Relaxed structures: Mo2SSe2Te

One point defect at a time was put into Mo2SSe2Te: S vacancy; F interstitial. The perfect cell has 24 atoms. Its lattice was held, and the atoms relaxed.

Mo2SSe2Te (P3m1), relaxed in r2SCAN+D3(BJ) (VASP):
{"group": "P3m1", "cell": {"a": 3.325, "c": 13.101}, "sites": [["Mo", "1a", 0, 0, 0.2686], ["Mo", "1c", "2/3", "1/3", 0.7425], ["S", "1c", "2/3", "1/3", 0.3809], ["Se", "1a", 0, 0, 0.6164], ["Se", "1a", 0, 0, 0.8683], ["Te", "1c", "2/3", "1/3", 0.1233]]}

A neutral S vacancy in Mo2SSe2Te (P3m1), 24-atom cell, relaxed in r2SCAN+D3(BJ) (VASP):
{"group": "P3m1", "cell": {"a": 6.65, "c": 13.101}, "sites": [["Mo", "1a", 0, 0, 0.2588], ["Mo", "1c", "2/3", "1/3", 0.73], ["Mo", "3d", 0.1657, 0.3314, 0.7302], ["Mo", "3d", 0.5, 0, 0.2591], ["S", "3d", 0.5008, 0.0016, 0.6194], ["Se", "1c", "2/3", "1/3", 0.1334], ["Se", "1c", "2/3", "1/3", 0.3853], ["Se", "3d", 0.1664, 0.3328, 0.3852], ["Se", "3d", 0.1667, 0.3335, 0.1331], ["Te", "1a", 0, 0, 0.8721], ["Te", "3d", 0.0037, 0.5019, 0.8746]]}

A neutral S vacancy in Mo2SSe2Te (P3m1), 24-atom cell, relaxed in PBE+D3(BJ) (GPAW):
{"group": "P3m1", "cell": {"a": 6.591, "c": 12.775}, "sites": [["Mo", "1a", 0, 0, 0.2569], ["Mo", "1c", "2/3", "1/3", 0.7308], ["Mo", "3d", 0.0001, 0.5, 0.2573], ["Mo", "3d", 0.1654, 0.3308, 0.7315], ["S", "3d", 0.5009, 0.0017, 0.6164], ["Se", "1c", "2/3", "1/3", 0.1271], ["Se", "1c", "2/3", "1/3", 0.3881], ["Se", "3d", 0.1663, 0.3326, 0.388], ["Se", "3d", 0.1668, 0.3335, 0.1267], ["Te", "1a", 0, 0, 0.8789], ["Te", "3d", 0.0033, 0.5017, 0.8807]]}

A neutral F interstitial in Mo2SSe2Te (P3m1), 24-atom cell, relaxed in r2SCAN+D3(BJ) (VASP):
{"group": "P3m1", "cell": {"a": 6.65, "c": 13.101}, "sites": [["F", "1a", 0, 0, 0.9776], ["Mo", "1a", 0, 0, 0.7127], ["Mo", "1b", "1/3", "2/3", 0.2661], ["Mo", "3d", 0.3352, 0.1676, 0.2695], ["Mo", "3d", 0.5009, 0.0019, 0.7106], ["S", "1b", "1/3", "2/3", 0.6029], ["S", "3d", 0.3326, 0.1663, 0.6026], ["Se", "1a", 0, 0, 0.1527], ["Se", "1a", 0, 0, 0.3945], ["Se", "3d", 0.0024, 0.5012, 0.3926], ["Se", "3d", 0.5008, 0.0016, 0.1408], ["Te", "1b", "1/3", "2/3", 0.8576], ["Te", "3d", 0.3393, 0.1697, 0.8566]]}

A neutral F interstitial in Mo2SSe2Te (P3m1), 24-atom cell, relaxed in PBE+D3(BJ) (GPAW):
{"group": "P3m1", "cell": {"a": 6.591, "c": 12.775}, "sites": [["F", "1a", 0, 0, 0.9935], ["Mo", "1a", 0, 0, 0.7144], ["Mo", "1b", "1/3", "2/3", 0.2625], ["Mo", "3d", 0.3394, 0.1697, 0.2665], ["Mo", "3d", 0.5002, 0.0004, 0.7121], ["S", "1b", "1/3", "2/3", 0.5985], ["S", "3d", 0.3321, 0.166, 0.5988], ["Se", "1a", 0, 0, 0.1535], ["Se", "1a", 0, 0, 0.3966], ["Se", "3d", 0.0031, 0.5016, 0.3954], ["Se", "3d", 0.5011, 0.0022, 0.1327], ["Te", "1b", "1/3", "2/3", 0.8637], ["Te", "3d", 0.3402, 0.1701, 0.8611]]}
